Relaxed structures: C10H8N2

A uniaxial stress strained C10H8N2 along [001]. Positive strain is tensile. The atoms and the rest of the lattice relaxed, so that the only stress is the imposed one.

C10H8N2 (P21/c), +1% uniaxial strain along [001], relaxed in HSE06+D3 (VASP):
{"group": "P2_1/c", "cell": {"a": 3.952, "b": 9.186, "c": 11.615, "beta": 90.27}, "sites": [["C", "4e", 0.07, 0.6018, 0.207], ["C", "4e", 0.351, 0.5357, 0.3976], ["C", "4e", 0.3665, 0.1093, 0.9315], ["C", "4e", 0.4641, 0.6964, 0.9277], ["C", "4e", 0.4834, 0.6485, 0.465], ["H", "4e", 0.2036, 0.6568, 0.9286], ["H", "4e", 0.2555, 0.1927, 0.8773], ["H", "4e", 0.3872, 0.1273, 0.5152], ["H", "4e", 0.4436, 0.1831, 0.6601], ["N", "4e", 0.198, 0.5695, 0.2942]]}

C10H8N2 (P21/c), +1% uniaxial strain along [001], relaxed in rVV10 (our DFT code):
{"group": "P2_1/c", "cell": {"a": 3.846, "b": 9.146, "c": 11.494, "beta": 91.27}, "sites": [["C", "4e", 0.0738, 0.6031, 0.7978], ["C", "4e", 0.3527, 0.5358, 0.6041], ["C", "4e", 0.3687, 0.1111, 0.0699], ["C", "4e", 0.4643, 0.6928, 0.0737], ["C", "4e", 0.4831, 0.6505, 0.5354], ["H", "4e", 0.1942, 0.6534, 0.0741], ["H", "4e", 0.2588, 0.1958, 0.1249], ["H", "4e", 0.3903, 0.1223, 0.485], ["H", "4e", 0.4299, 0.1795, 0.3374], ["N", "4e", 0.2006, 0.5701, 0.7091]]}

C10H8N2 (P21/c), +1% uniaxial strain along [001], relaxed in r2SCAN+D3(BJ) (our DFT code):
{"group": "P2_1/c", "cell": {"a": 3.845, "b": 9.174, "c": 11.539, "beta": 91.46}, "sites": [["C", "4e", 0.0786, 0.6024, 0.7942], ["C", "4e", 0.354, 0.535, 0.603], ["C", "4e", 0.3705, 0.1105, 0.0691], ["C", "4e", 0.4618, 0.696, 0.0735], ["C", "4e", 0.4825, 0.6489, 0.5351], ["H", "4e", 0.1923, 0.659, 0.076], ["H", "4e", 0.2626, 0.1944, 0.1234], ["H", "4e", 0.4005, 0.1253, 0.4855], ["H", "4e", 0.4273, 0.1827, 0.3392], ["N", "4e", 0.2038, 0.569, 0.7067]]}

C10H8N2 (P21/c), +2% uniaxial strain along [001], relaxed in HSE06+D3 (VASP):
{"group": "P2_1/c", "cell": {"a": 3.927, "b": 9.169, "c": 11.731, "beta": 90.73}, "sites": [["C", "4e", 0.0742, 0.6026, 0.2077], ["C", "4e", 0.3524, 0.5358, 0.3979], ["C", "4e", 0.3667, 0.1094, 0.9315], ["C", "4e", 0.4674, 0.6959, 0.928], ["C", "4e", 0.4848, 0.6488, 0.4652], ["H", "4e", 0.2047, 0.6566, 0.9258], ["H", "4e", 0.2561, 0.193, 0.8773], ["H", "4e", 0.3876, 0.1266, 0.5138], ["H", "4e", 0.4334, 0.1825, 0.6579], ["N", "4e", 0.2007, 0.5698, 0.2947]]}

C10H8N2 (P21/c), +2% uniaxial strain along [001], relaxed in rVV10 (our DFT code):
{"group": "P2_1/c", "cell": {"a": 3.839, "b": 9.101, "c": 11.607, "beta": 91.27}, "sites": [["C", "4e", 0.0744, 0.6036, 0.795], ["C", "4e", 0.3534, 0.5358, 0.6033], ["C", "4e", 0.3685, 0.1117, 0.0692], ["C", "4e", 0.4663, 0.6916, 0.0734], ["C", "4e", 0.4839, 0.651, 0.5351], ["H", "4e", 0.196, 0.6516, 0.0738], ["H", "4e", 0.2586, 0.1968, 0.1237], ["H", "4e", 0.3871, 0.1208, 0.4845], ["H", "4e", 0.428, 0.1785, 0.3385], ["N", "4e", 0.2019, 0.5704, 0.7073]]}

C10H8N2 (P21/c), +2% uniaxial strain along [001], relaxed in r2SCAN+D3(BJ) (our DFT code):
{"group": "P2_1/c", "cell": {"a": 3.837, "b": 9.136, "c": 11.653, "beta": 91.32}, "sites": [["C", "4e", 0.0843, 0.6038, 0.7925], ["C", "4e", 0.3557, 0.5357, 0.6023], ["C", "4e", 0.3691, 0.1105, 0.0687], ["C", "4e", 0.4678, 0.6946, 0.0727], ["C", "4e", 0.4856, 0.6496, 0.5348], ["H", "4e", 0.1987, 0.656, 0.0739], ["H", "4e", 0.2604, 0.1944, 0.1229], ["H", "4e", 0.3893, 0.1244, 0.485], ["H", "4e", 0.4249, 0.1817, 0.3404], ["N", "4e", 0.2074, 0.5702, 0.7054]]}

C10H8N2 (P21/c), +3% uniaxial strain along [001], relaxed in HSE06+D3 (VASP):
{"group": "P2_1/c", "cell": {"a": 3.91, "b": 9.142, "c": 11.846, "beta": 91.01}, "sites": [["C", "4e", 0.0771, 0.6027, 0.209], ["C", "4e", 0.3533, 0.5358, 0.3983], ["C", "4e", 0.3667, 0.1098, 0.9319], ["C", "4e", 0.469, 0.6951, 0.9284], ["C", "4e", 0.4857, 0.6491, 0.4654], ["H", "4e", 0.2054, 0.6555, 0.9256], ["H", "4e", 0.2563, 0.1936, 0.8779], ["H", "4e", 0.3852, 0.1256, 0.5138], ["H", "4e", 0.4311, 0.1819, 0.6565], ["N", "4e", 0.2025, 0.5698, 0.2957]]}

C10H8N2 (P21/c), +3% uniaxial strain along [001], relaxed in rVV10 (our DFT code):
{"group": "P2_1/c", "cell": {"a": 3.822, "b": 9.086, "c": 11.721, "beta": 90.9}, "sites": [["C", "4e", 0.0789, 0.6036, 0.7942], ["C", "4e", 0.3546, 0.5358, 0.6029], ["C", "4e", 0.3688, 0.112, 0.069], ["C", "4e", 0.4683, 0.6911, 0.0732], ["C", "4e", 0.4851, 0.6512, 0.5351], ["H", "4e", 0.1971, 0.6508, 0.0744], ["H", "4e", 0.2593, 0.1973, 0.1233], ["H", "4e", 0.3842, 0.1202, 0.4843], ["H", "4e", 0.4253, 0.1782, 0.3397], ["N", "4e", 0.2044, 0.5702, 0.7067]]}

C10H8N2 (P21/c), +3% uniaxial strain along [001], relaxed in r2SCAN+D3(BJ) (our DFT code):
{"group": "P2_1/c", "cell": {"a": 3.827, "b": 9.106, "c": 11.767, "beta": 91.14}, "sites": [["C", "4e", 0.0863, 0.6037, 0.7907], ["C", "4e", 0.3565, 0.5357, 0.6017], ["C", "4e", 0.3692, 0.1109, 0.0682], ["C", "4e", 0.4695, 0.6938, 0.0724], ["C", "4e", 0.4864, 0.65, 0.5347], ["H", "4e", 0.2, 0.6546, 0.0739], ["H", "4e", 0.2607, 0.1951, 0.122], ["H", "4e", 0.3867, 0.1233, 0.4848], ["H", "4e", 0.4233, 0.1809, 0.3416], ["N", "4e", 0.2087, 0.5702, 0.7041]]}

C10H8N2 (P21/c), +3% uniaxial strain along [001], other dimensions held, relaxed in HSE06+D3 (VASP):
{"group": "P2_1/c", "cell": {"a": 3.973, "b": 9.214, "c": 11.845, "beta": 90.24}, "sites": [["C", "4e", 0.0813, 0.6069, 0.2123], ["C", "4e", 0.3553, 0.5378, 0.3995], ["C", "4e", 0.3648, 0.1073, 0.9317], ["C", "4e", 0.477, 0.6961, 0.9313], ["C", "4e", 0.4896, 0.6486, 0.4667], ["H", "4e", 0.219, 0.6553, 0.9307], ["H", "4e", 0.2529, 0.189, 0.8776], ["H", "4e", 0.3768, 0.1289, 0.5109], ["H", "4e", 0.4247, 0.1819, 0.6539], ["N", "4e", 0.2064, 0.5735, 0.298]]}

C10H8N2 (P21/c), +3% uniaxial strain along [001], other dimensions held, relaxed in rVV10 (our DFT code):
{"group": "P2_1/c", "cell": {"a": 3.864, "b": 9.174, "c": 11.722, "beta": 91.37}, "sites": [["C", "4e", 0.0835, 0.6072, 0.7922], ["C", "4e", 0.3563, 0.5371, 0.6022], ["C", "4e", 0.3694, 0.1098, 0.0695], ["C", "4e", 0.4708, 0.6929, 0.0705], ["C", "4e", 0.4861, 0.6504, 0.5338], ["H", "4e", 0.2022, 0.6541, 0.0747], ["H", "4e", 0.2606, 0.1933, 0.1243], ["H", "4e", 0.3931, 0.1232, 0.4896], ["H", "4e", 0.412, 0.1782, 0.3439], ["N", "4e", 0.2079, 0.5727, 0.7053]]}

C10H8N2 (P21/c), +3% uniaxial strain along [001], other dimensions held, relaxed in r2SCAN+D3(BJ) (our DFT code):
{"group": "P2_1/c", "cell": {"a": 3.868, "b": 9.193, "c": 11.768, "beta": 91.62}, "sites": [["C", "4e", 0.0887, 0.6066, 0.7885], ["C", "4e", 0.3577, 0.5367, 0.601], ["C", "4e", 0.37, 0.109, 0.0686], ["C", "4e", 0.4706, 0.6957, 0.0701], ["C", "4e", 0.4867, 0.6491, 0.5335], ["H", "4e", 0.2035, 0.6582, 0.0744], ["H", "4e", 0.2624, 0.1916, 0.1229], ["H", "4e", 0.3963, 0.1262, 0.4893], ["H", "4e", 0.4123, 0.1814, 0.3452], ["N", "4e", 0.211, 0.5722, 0.7027]]}
